Relaxed structures: AlBO3

In AlBO3, one B atom in 8 was replaced by Si, Zn or Ge. All runs used one cell of 40 atoms, in which the atoms and the lattice relaxed.

Si substituting for B in AlBO3 (R-3c), 1 in 8, spin-polarized, relaxed in PBE (VASP):
{"group": "R3", "cell": {"a": 9.099, "c": 13.978}, "sites": [["Al", "3a", 0, 0, 0.4987], ["Al", "3a", 0, 0, 0.9986], ["Al", "9b", 0.0012, 0.4983, 0.4978], ["Al", "9b", 0.1686, 0.3439, 0.3313], ["B", "3a", 0, 0, 0.7498], ["B", "9b", 0.0033, 0.5015, 0.7494], ["B", "9b", 0.1642, 0.8295, 0.5817], ["O", "9b", 0.0001, 0.3463, 0.7475], ["O", "9b", 0.0007, 0.8478, 0.7487], ["O", "9b", 0.0049, 0.175, 0.2451], ["O", "9b", 0.0113, 0.677, 0.5827], ["O", "9b", 0.0122, 0.8342, 0.0816], ["O", "9b", 0.0189, 0.1795, 0.5821], ["O", "9b", 0.1621, 0.6803, 0.0844], ["O", "9b", 0.1705, 0.4872, 0.5809], ["Si", "3a", 0, 0, 0.2823]]}

Zn substituting for B in AlBO3 (R-3c), 1 in 8, spin-polarized, relaxed in PBE (VASP):
{"group": "R32", "cell": {"a": 9.146, "c": 13.911}, "sites": [["Al", "6c", 0, 0, 0.2481], ["Al", "18f", 0.0077, 0.4997, 0.2502], ["B", "3b", 0, 0, 0.5], ["B", "9d", 0, 0.5062, 0], ["B", "9e", 0, 0.4979, 0.5], ["O", "9d", 0, 0.1966, 0], ["O", "9d", 0, 0.6581, 0], ["O", "9e", 0, 0.3447, 0.5], ["O", "9e", 0, 0.848, 0.5], ["O", "18f", 0.0157, 0.8353, 0.8359], ["O", "18f", 0.023, 0.1788, 0.3332], ["Zn", "3a", 0, 0, 0]]}

Ge substituting for B in AlBO3 (R-3c), 1 in 8, spin-polarized, relaxed in PBE (VASP):
{"group": "R3", "cell": {"a": 9.139, "c": 14.006}, "sites": [["Al", "3a", 0, 0, 0.5021], ["Al", "3a", 0, 0, 0.9998], ["Al", "9b", 0.0019, 0.4978, 0.4987], ["Al", "9b", 0.1686, 0.3481, 0.3306], ["B", "3a", 0, 0, 0.7511], ["B", "9b", 0.0034, 0.5003, 0.7502], ["B", "9b", 0.1626, 0.8267, 0.5823], ["Ge", "3a", 0, 0, 0.2895], ["O", "9b", 0.0003, 0.3456, 0.7478], ["O", "9b", 0.0004, 0.8481, 0.7495], ["O", "9b", 0.0077, 0.1882, 0.2446], ["O", "9b", 0.01, 0.6754, 0.5833], ["O", "9b", 0.0133, 0.8343, 0.0826], ["O", "9b", 0.0232, 0.1798, 0.583], ["O", "9b", 0.1645, 0.6819, 0.0851], ["O", "9b", 0.1736, 0.4876, 0.5816]]}
